Orthorhombic Ni3Au2AgGe2 from first principles

Ni3Au2AgGe2 was derived from Ni3Au2AgSn2 (Amm2; itself made from Ni3Sn by substitution) by replacing Sn by Bi, then replacing Bi by Ge.

We optimised the atoms and lattice with plane-wave r2SCAN in VASP, keeping the symmetry. For comparison we relaxed it with PBEsol (VASP) and the machine-learned potential PET-OMat-S.

Computing times, on virtual CPUs of a shared Intel Xeon server
Method | k-points | One run
r2SCAN (VASP) | 8×6×6 | not given
r2SCAN (GPAW) | 8×6×6 | 4.6 min on 8 CPUs
PBEsol (VASP) | 8×6×6 | not given
PET-OMat-S | n/a | under 1 s on 1 CPU
One run is the wall time to compute the 8-atom cell from scratch, at fixed geometry with those k-points, plus any analysis of its bands, orbitals and charges, which differs between methods.

The cell's proportions changed by 52% as it relaxed. The properties listed below are for a state with no moment on Ni. The density of states is a broadened average over interpolated bands, and can be 20% or more from the value at the Fermi level itself.

The crystal is orthorhombic (Amm2). Its primitive cell in fractional coordinates:
a, b, c = 3.56, 5.786, 5.786 Å; α, β, γ = 85.51°, 90°, 90°
Ni 0.5 0.1272 0.1272
Ni 0.5 0.222 0.5733
Ni 0.5 0.5733 0.222
Ag 0 0.8807 0.8807
Ge 0.5 0.6334 0.6334
Ge 0 0.3192 0.3192
Au 0 0.373 0.8712
Au 0 0.8712 0.373

Property | Method and value
Formation energy (eV/atom) | r2SCAN gives 0.055, PBEsol gives −0.021, PET-OMat-S gives 0.006
Volume per atom (Å³) | r2SCAN gives 14.85, PBEsol gives 14.31, PET-OMat-S gives 15.03
Bulk modulus (GPa) | PET-OMat-S gives 103
Density of states at E_F (states/eV per atom) | r2SCAN gives 0.44, PBEsol gives 0.52

It has no band gap in r2SCAN, and the states at the Fermi level are mainly Ni d.

At 0 K, PET-OMat-S finds no imaginary vibration in a supercell of 16 atoms. In r2SCAN it is unstable against its elements.